Orthorhombic Ti3VCN3 from first principles

The starting structure is that of TiN (Fm-3m), with 1/4 of the Ti replaced by V and 1/4 of the N replaced by C in one ordered arrangement.

The geometry is from r2SCAN (our DFT code, 500 eV cutoff) under symmetry constraints. Values from PBEsol (our DFT code) follow a separate relaxation.

Computing times, on virtual CPUs of a shared AMD EPYC server
Method | k-points | One run
r2SCAN (our DFT code) | 14×10×7 | 87 s on 1 CPU
PBEsol (our DFT code) | 14×10×7 | 70 s on 1 CPU
TM (VASP) | 14×10×7 | not given
LAK (VASP) | 14×10×7 | not given
HSE06 (our DFT code) | 11×8×6 | 72 s on 4 CPUs
PBEsol+DMFT (w2dynamics) | 12×8×6 | not given
One run is the wall time to compute the 8-atom cell from scratch, at fixed geometry with those k-points, plus any analysis of its bands, orbitals and charges, which differs between methods. DMFT's k-points and times are for primitive cells, which can have fewer atoms, and one run covers its bands and all the iterations of its loop.

The formation energy's elemental references include diamond-cubic C. The resistivity is only the part that phonons cause in a perfect, ordered crystal, by the Boltzmann equation with harmonic phonons and no thermal expansion. In tests, half of 74 compounds measured 1.1 to 2 times r2SCAN's value, or 1.2 to 2.1 times PBEsol's, in part from their defects. A quarter measured more, carbides often several times as much, and a few about a third less than was computed. With a mean free path under about 3 nm a real metal's resistivity begins to saturate. That is left out, and may be why PBEsol puts titanium's and vanadium's about 25% high. Vanadium's is 60% high in r2SCAN, which makes its coupling too strong. The mean over directions is the inverse of the mean conductivity, and is near a polycrystal's value.

Orthorhombic, Pmm2 (No. 25), with a = 2.979 Å, b = 4.216 Å, c = 5.981 Å
C 1b (0, 1/2, 0.997)
N 1b (0, 1/2, 0.501), 1c (1/2, 0, 0.253), 1c (1/2, 0, 0.748)
Ti 1a (0, 0, 0.993), 1a (0, 0, 0.505), 1d (1/2, 1/2, 0.243)
V 1d (1/2, 1/2, 0.761)

Property | r2SCAN | PBEsol
Formation energy (eV/atom) | −1.577 | −1.537
Volume per atom (Å³) | 9.39 | 9.19
Resistivity from phonons at 300 K (mean over directions), in μΩ cm | 45.2 | 34.1
Bulk modulus (GPa) | n/a | 302

It has no band gap in r2SCAN, and the states at the Fermi level are mainly Ti d and V d. It has none in HSE06 either. Dynamical mean-field theory (PBEsol+DMFT in w2dynamics; U = 4.6 eV and J = 0.57 eV on Ti d; U = 5.8 eV and J = 0.64 eV on V d; a static U of 6 eV on N p) describes the paramagnet at 600 K. Such results depend on U and J, and some true Mott insulators stay metals. The paramagnet is a Fermi liquid. It has a mass enhancement of 1.5 and no large unscreened d moment.

At 0 K, r2SCAN finds no imaginary vibration in a supercell of 192 atoms.